Relaxed structures: CoNi5

In CoNi5, every Co atom was replaced by Pd or Pt. Each began in the structure of CoNi5, and the atoms and the lattice relaxed within its symmetry.

CoNi5 (Cmmm), spin-polarized, relaxed in HSEsol:
{"group": "Cmmm", "cell": {"a": 3.481, "b": 10.448, "c": 3.508}, "sites": [["Co", "2a", 0, 0, 0], ["Ni", "2c", 0, 0.5, 0.5], ["Ni", "4i", 0, 0.3327, 0], ["Ni", "4j", 0, 0.1684, 0.5]]}

CoNi5 (Cmmm), spin-polarized, relaxed in HSE06:
{"group": "Cmmm", "cell": {"a": 3.544, "b": 10.514, "c": 3.577}, "sites": [["Co", "2a", 0, 0, 0], ["Ni", "2c", 0, 0.5, 0.5], ["Ni", "4i", 0, 0.3316, 0], ["Ni", "4j", 0, 0.1683, 0.5]]}

PdNi5 (Cmmm), spin-polarized, relaxed in PBEsol:
{"group": "Cmmm", "cell": {"a": 3.553, "b": 10.598, "c": 3.555}, "sites": [["Ni", "2c", 0, 0.5, 0.5], ["Ni", "4i", 0, 0.3285, 0], ["Ni", "4j", 0, 0.1714, 0.5], ["Pd", "2a", 0, 0, 0]]}

PtNi5 (Cmmm), spin-polarized, relaxed in r2SCAN:
{"group": "Cmmm", "cell": {"a": 3.586, "b": 10.673, "c": 3.586}, "sites": [["Ni", "2c", 0, 0.5, 0.5], ["Ni", "4i", 0, 0.3287, 0], ["Ni", "4j", 0, 0.1713, 0.5], ["Pt", "2a", 0, 0, 0]]}

PtNi5 (Cmmm), spin-polarized, relaxed in PBEsol:
{"group": "Cmmm", "cell": {"a": 3.563, "b": 10.631, "c": 3.563}, "sites": [["Ni", "2c", 0, 0.5, 0.5], ["Ni", "4i", 0, 0.329, 0], ["Ni", "4j", 0, 0.1711, 0.5], ["Pt", "2a", 0, 0, 0]]}

PtNi5 (Cmmm), spin-polarized, relaxed in HSEsol:
{"group": "Cmmm", "cell": {"a": 3.6, "b": 10.72, "c": 3.637}, "sites": [["Ni", "2c", 0, 0.5, 0.5], ["Ni", "4i", 0, 0.3291, 0], ["Ni", "4j", 0, 0.1703, 0.5], ["Pt", "2a", 0, 0, 0]]}

PtNi5 (Cmmm), spin-polarized, relaxed in HSE06:
{"group": "Cmmm", "cell": {"a": 3.71, "b": 11.178, "c": 3.588}, "sites": [["Ni", "2c", 0, 0.5, 0.5], ["Ni", "4i", 0, 0.3341, 0], ["Ni", "4j", 0, 0.1717, 0.5], ["Pt", "2a", 0, 0, 0]]}

PtNi5 (Cmmm), held on the lattice of CoNi5, spin-polarized, relaxed in r2SCAN:
{"group": "Cmmm", "cell": {"a": 3.488, "b": 10.449, "c": 3.475}, "sites": [["Ni", "2c", 0, 0.5, 0.5], ["Ni", "4i", 0, 0.3286, 0], ["Ni", "4j", 0, 0.1717, 0.5], ["Pt", "2a", 0, 0, 0]]}

PtNi5 (Cmmm), held on the lattice of CoNi5, spin-polarized, relaxed in PBEsol:
{"group": "Cmmm", "cell": {"a": 3.461, "b": 10.394, "c": 3.466}, "sites": [["Ni", "2c", 0, 0.5, 0.5], ["Ni", "4i", 0, 0.3286, 0], ["Ni", "4j", 0, 0.1715, 0.5], ["Pt", "2a", 0, 0, 0]]}

PtNi5 (Cmmm), held on the lattice of CoNi5, spin-polarized, relaxed in HSEsol:
{"group": "Cmmm", "cell": {"a": 3.482, "b": 10.445, "c": 3.51}, "sites": [["Ni", "2c", 0, 0.5, 0.5], ["Ni", "4i", 0, 0.328, 0], ["Ni", "4j", 0, 0.171, 0.5], ["Pt", "2a", 0, 0, 0]]}

PtNi5 (Cmmm), held on the lattice of CoNi5, spin-polarized, relaxed in HSE06 (doubtful):
{"group": "Cmmm", "cell": {"a": 3.546, "b": 10.501, "c": 3.585}, "sites": [["Ni", "2c", 0, 0.5, 0.5], ["Ni", "4i", 0, 0.3286, 0], ["Ni", "4j", 0, 0.1708, 0.5], ["Pt", "2a", 0, 0, 0]]}
